Relaxed structures: TiWO5

Biaxial strain was applied to TiWO5 in the (001) plane. Positive strain is tensile. Indices refer to the conventional cell of the ordered crystal (Amm2). The atoms and the rest of the lattice relaxed, so that the only stress is the imposed one.

TiWO5 (Amm2), +1.2% biaxial strain in the (001) plane, relaxed in PBEsol (VASP):
{"group": "Amm2", "cell": {"a": 3.806, "b": 3.847, "c": 12.577}, "sites": [["O", "2a", 0, 0, 0.0068], ["O", "2a", 0, 0, 0.3094], ["O", "2a", 0, 0, 0.6721], ["O", "2b", 0.5, 0, 0.1539], ["O", "2b", 0.5, 0, 0.8522], ["Ti", "2a", 0, 0, 0.8543], ["W", "2a", 0, 0, 0.1512]]}

TiWO5 (Amm2), +2.4% biaxial strain in the (001) plane, relaxed in PBEsol (VASP):
{"group": "Amm2", "cell": {"a": 3.851, "b": 3.892, "c": 12.491}, "sites": [["O", "2a", 0, 0, 0.0066], ["O", "2a", 0, 0, 0.3104], ["O", "2a", 0, 0, 0.6721], ["O", "2b", 0.5, 0, 0.1541], ["O", "2b", 0.5, 0, 0.8514], ["Ti", "2a", 0, 0, 0.8533], ["W", "2a", 0, 0, 0.152]]}

TiWO5 (Amm2), +3.6% biaxial strain in the (001) plane, relaxed in PBEsol (VASP):
{"group": "Amm2", "cell": {"a": 3.896, "b": 3.938, "c": 12.413}, "sites": [["O", "2a", 0, 0, 0.0065], ["O", "2a", 0, 0, 0.3113], ["O", "2a", 0, 0, 0.6723], ["O", "2b", 0.5, 0, 0.1544], ["O", "2b", 0.5, 0, 0.8507], ["Ti", "2a", 0, 0, 0.8522], ["W", "2a", 0, 0, 0.1526]]}

TiWO5 (Amm2), +3.6% biaxial strain in the (001) plane, other dimensions held, relaxed in PBEsol (VASP):
{"group": "Amm2", "cell": {"a": 3.896, "b": 3.938, "c": 12.672}, "sites": [["O", "2a", 0, 0, 0.0076], ["O", "2a", 0, 0, 0.3084], ["O", "2a", 0, 0, 0.6725], ["O", "2b", 0.5, 0, 0.1536], ["O", "2b", 0.5, 0, 0.8526], ["Ti", "2a", 0, 0, 0.8536], ["W", "2a", 0, 0, 0.1517]]}
